SrPdFeAs2 (F222)

The starting structure is a calculated one from the Open Quantum Materials Database.

GPAW relaxed the cell in PBEsol, with GPAW's PBE PAW data sets, plane waves to 550 eV, Gaussian smearing of 0.1 eV. That geometry also served for the hybrid HSE06 (VASP) and MN15-L (VASP). A copy was also relaxed with the machine-learned potential PET-OMat-S.

Computing times, on virtual CPUs of a shared Intel Xeon server
Method | k-points | One run
PBEsol (GPAW) | 6×5×6 | 2.8 min on 8 CPUs
MN15-L (VASP) | 6×5×6 | not given
r2SCAN (VASP) | 6×5×6 | not given
HSE06 (VASP) | 6×6×6 | not given
PET-OMat-S | n/a | under 1 s on 1 CPU
PBEsol+DMFT (w2dynamics) | 8×8×8 | not given
One run is the wall time to compute the 10-atom cell from scratch, at fixed geometry with those k-points, plus any analysis of its bands, orbitals and charges, which differs between methods. HSE06 (VASP) takes its exact exchange from every second k-point along each axis. DMFT's k-points and times are for primitive cells, which can have fewer atoms, and one run covers its bands and all the iterations of its loop.

To within 0.02 Å, the relaxed crystal has the higher symmetry I-4m2. In a test of crystals so near a higher symmetry, about one in twenty had stopped over 1 meV per atom short of its minimum. HSE06 tends to make a metal's bands too wide and its moments too large, so a GGA is often nearer to measurement. MN15-L is a nonseparable meta-GGA of the Minnesota family, fitted mostly to molecules. The density of states is a broadened average over interpolated bands, and can be 20% or more from the value at the Fermi level itself. Bulk SrPdFeAs2 was computed with one antiparallel order, which can lower its symmetry. At its relaxed geometry under PBEsol, the parallel order ends about 125 meV per magnetic atom higher, and no other order was tried. The k-mesh alone can make changes of about 3% in the density of states, so its trend here is hardly resolved.

The crystal is orthorhombic (F222). Its 10-atom cell in extended XYZ format, in Å:
10
Lattice="0 4.1435 -4.1461 0 4.1502 4.1476 5.5891 2.0718 -2.073" pbc="T T T"
Fe 2.795 2.073 0
Fe 2.795 6.22 0.001
As 4.093 4.143 -4.146
As 1.496 2.072 -2.073
As 4.093 4.147 0.001
As 1.496 6.219 -2.072
Sr 0 0 0
Sr 0 4.147 0.001
Pd 2.795 4.149 2.074
Pd 2.795 4.145 -2.073

Formation energy (eV/atom): PBEsol gives −0.632, PET-OMat-S gives −0.584
Volume per atom (Å³): PBEsol gives 19.22, PET-OMat-S gives 20.07
Bulk modulus (GPa): PET-OMat-S gives 45
Density of states within 0.4 eV of E_F (states/eV per atom): PBEsol gives 0.58, HSE06 gives 0.33, MN15-L gives 0.46

It has no band gap in PBEsol. It has none in HSE06 either. Dynamical mean-field theory (PBEsol+DMFT in w2dynamics; U = 6.6 eV and J = 0.82 eV on Fe d; U = 5.1 eV and J = 0.7 eV on Pd d; a static U of 2 eV on As p) describes the paramagnet at 600 K. Such results depend on U and J, and some true Mott insulators stay metals. The paramagnet is a bad metal, in which d electrons of Fe scatter too strongly to form quasiparticles, so it has no mass enhancement. It has unscreened d moments of up to 2.0 μB.

At 0 K, PET-OMat-S finds no imaginary vibration in a supercell of 80 atoms.